Relaxed structures: Mn2IrCu

A uniaxial stress strained Mn2IrCu along [100]. Positive strain is tensile. Indices refer to the conventional cell of the ordered crystal (Pmmm). On the tetragonal axes of the simpler crystal in which Cu and Ir aren't told apart, [100] is of the type <100>. The atoms and the rest of the lattice relaxed, so that the only stress is the imposed one.

Mn2IrCu (Pmmm), -2.4% uniaxial strain along [100], spin-polarized, relaxed in PBE (GPAW):
{"group": "Pmmm", "cell": {"a": 2.659, "b": 3.715, "c": 5.237}, "sites": [["Cu", "1a", 0, 0, 0], ["Ir", "1c", 0, 0, 0.5], ["Mn", "2t", 0.5, 0.5, 0.2458]]}

Mn2IrCu (Pmmm), -1.2% uniaxial strain along [100], spin-polarized, relaxed in PBE (GPAW):
{"group": "Pmmm", "cell": {"a": 2.692, "b": 3.692, "c": 5.243}, "sites": [["Cu", "1a", 0, 0, 0], ["Ir", "1c", 0, 0, 0.5], ["Mn", "2t", 0.5, 0.5, 0.2456]]}

Mn2IrCu (Pmmm), +1.2% uniaxial strain along [100], spin-polarized, relaxed in PBE (GPAW):
{"group": "Pmmm", "cell": {"a": 2.757, "b": 3.643, "c": 5.258}, "sites": [["Cu", "1a", 0, 0, 0], ["Ir", "1c", 0, 0, 0.5], ["Mn", "2t", 0.5, 0.5, 0.2453]]}

Mn2IrCu (Pmmm), +2.4% uniaxial strain along [100], spin-polarized, relaxed in PBE (GPAW):
{"group": "Pmmm", "cell": {"a": 2.79, "b": 3.618, "c": 5.266}, "sites": [["Cu", "1a", 0, 0, 0], ["Ir", "1c", 0, 0, 0.5], ["Mn", "2t", 0.5, 0.5, 0.245]]}

Mn2IrCu (Pmmm), +2.4% uniaxial strain along [100], other dimensions held, spin-polarized, relaxed in PBE (GPAW):
{"group": "Pmmm", "cell": {"a": 2.79, "b": 3.667, "c": 5.251}, "sites": [["Cu", "1a", 0, 0, 0], ["Ir", "1c", 0, 0, 0.5], ["Mn", "2t", 0.5, 0.5, 0.2461]]}
